Relaxed structures: Fe2CoPtNi8

A uniaxial stress strained Fe2CoPtNi8 along [001]. Positive strain is tensile. Indices refer to the conventional cell of the ordered crystal (Amm2). The atoms and the rest of the lattice relaxed, so that the only stress is the imposed one.

Fe2CoPtNi8 (Amm2), -1.2% uniaxial strain along [001], spin-polarized, relaxed in PBEsol (VASP):
{"group": "Amm2", "cell": {"a": 3.556, "b": 4.979, "c": 14.792}, "sites": [["Co", "2a", 0, 0, 0.8371], ["Fe", "2a", 0, 0, 0.3337], ["Fe", "2a", 0, 0, 0.999], ["Ni", "2a", 0, 0, 0.1661], ["Ni", "2a", 0, 0, 0.4964], ["Ni", "4e", 0.5, 0.2443, 0.0796], ["Ni", "4e", 0.5, 0.2454, 0.2539], ["Ni", "4e", 0.5, 0.2497, 0.9168], ["Pt", "2a", 0, 0, 0.6671]]}

Fe2CoPtNi8 (Amm2), -2.4% uniaxial strain along [001], spin-polarized, relaxed in PBEsol (VASP):
{"group": "Amm2", "cell": {"a": 3.581, "b": 4.978, "c": 14.612}, "sites": [["Co", "2a", 0, 0, 0.8374], ["Fe", "2a", 0, 0, 0.3334], ["Fe", "2a", 0, 0, 0.9992], ["Ni", "2a", 0, 0, 0.1662], ["Ni", "2a", 0, 0, 0.496], ["Ni", "4e", 0.5, 0.2441, 0.0801], ["Ni", "4e", 0.5, 0.2453, 0.2534], ["Ni", "4e", 0.5, 0.2497, 0.9169], ["Pt", "2a", 0, 0, 0.6671]]}

Fe2CoPtNi8 (Amm2), -3.6% uniaxial strain along [001], spin-polarized, relaxed in PBEsol (VASP):
{"group": "Amm2", "cell": {"a": 3.607, "b": 4.978, "c": 14.432}, "sites": [["Co", "2a", 0, 0, 0.8377], ["Fe", "2a", 0, 0, 0.3332], ["Fe", "2a", 0, 0, 0.9995], ["Ni", "2a", 0, 0, 0.1662], ["Ni", "2a", 0, 0, 0.4956], ["Ni", "4e", 0.5, 0.2439, 0.0805], ["Ni", "4e", 0.5, 0.2452, 0.253], ["Ni", "4e", 0.5, 0.2496, 0.9169], ["Pt", "2a", 0, 0, 0.667]]}

Fe2CoPtNi8 (Amm2), -3.6% uniaxial strain along [001], other dimensions held, spin-polarized, relaxed in PBEsol (VASP):
{"group": "Amm2", "cell": {"a": 3.53, "b": 4.98, "c": 14.432}, "sites": [["Co", "2a", 0, 0, 0.8374], ["Fe", "2a", 0, 0, 0.3334], ["Fe", "2a", 0, 0, 0.9993], ["Ni", "2a", 0, 0, 0.1663], ["Ni", "2a", 0, 0, 0.4959], ["Ni", "4e", 0.5, 0.2432, 0.0801], ["Ni", "4e", 0.5, 0.2443, 0.2534], ["Ni", "4e", 0.5, 0.2495, 0.9169], ["Pt", "2a", 0, 0, 0.667]]}
